Zr3MoPt2 (P4/mmm)

This crystal was modelled from Zr3MoRh2 (P4/mmm) by replacing Rh by Pt.

Method
r2SCAN: meta-GGA DFT (our DFT code), gave the structure
PBEsol: plane-wave DFT (our DFT code), relaxed for itself

Computing times, on virtual CPUs of a shared AMD EPYC server
Method | k-points | One run
r2SCAN (our DFT code) | 11×11×4 | 28 s on 1 CPU
PBEsol (our DFT code) | 11×11×4 | 27 s on 1 CPU
mBEEF (VASP) | 11×11×4 | not given
TPSS (VASP) | 11×11×4 | not given
HSE06 (our DFT code) | 9×9×3 | 28 s on 4 CPUs
PBEsol+DMFT (w2dynamics) | 12×12×4 | not given
One run is the wall time to compute the 6-atom cell from scratch, at fixed geometry with those k-points, plus any analysis of its bands, orbitals and charges, which differs between methods. DMFT's k-points and times are for primitive cells, which can have fewer atoms, and one run covers its bands and all the iterations of its loop.

The plasma energy is the unscreened one, from the bands' slopes on the Fermi surface, which was sampled on a fine grid of its own, and not on the k-mesh. It is not the plasmon's energy, which is shifted by transitions between bands. Among metals that have been measured, Drude fits to optical data mostly come within 10% of such values for simple and noble metals. They are up to about 40% lower for transition metals and their compounds, and lower still for strongly correlated ones. The mean over directions is a root mean square. Spin-orbit coupling can matter with Pt: in tests on metals with 5d elements, it lowered the plasma energy by 5% typically and 17% at most. The product ρλ of resistivity and mean free path follows from the Fermi surface alone, which was sampled on a fine grid of its own, and not on the k-mesh. It assumes one mean free path λ for all electrons, and gives neither ρ nor λ by itself. The smaller it is, the less resistivity a thin film's or wire's surfaces add. As a guide to real films it is rough: among metals that have been measured, fits to resistivity against thickness match it for some, and are larger for most, at times tenfold. The mean over directions is a harmonic one, and can be far from the value in any one direction: here the values in the basal plane and along c differ by a factor of up to 1.5. Spin-orbit coupling can matter with Pt: in tests on W and Pt, it raised ρλ by 10 to 25%.

Structure
The crystal is tetragonal (P4/mmm). Its primitive cell in POSCAR format:
Zr3MoPt2
1.0
3.4117 0 0
0 3.4117 0
0 0 9.5516
Zr Mo Pt
3 1 2
Direct
0 0 0
0 0 0.3369
0 0 0.6631
0.5 0.5 0.5
0.5 0.5 0.1602
0.5 0.5 0.8398

Stability
At 0 K, PBEsol finds an imaginary vibration in a supercell of 192 atoms, which may only come from too few k-points, though PBEsol in the program VASP finds no imaginary vibration at the zone centre.

Properties
Method | Formation energy (eV/atom) | Volume per atom (Å³) | Drude plasma energy (mean over directions), in eV | Resistivity times mean free path, ρλ (mean over directions), in 10⁻¹⁶ Ω m²
r2SCAN | −0.736 | 18.53 | 4.69 | 10.9
PBEsol | −0.683 | 18.02 | 4.54 | 10.9

It has no band gap in r2SCAN. It has none in HSE06 either. Dynamical mean-field theory (PBEsol+DMFT in w2dynamics; U = 3.2 eV and J = 0.53 eV on Mo d) describes the paramagnet at 600 K. Such results depend on U and J. The paramagnet is a Fermi liquid. It has a mass enhancement of 1.0 and no large unscreened d moment.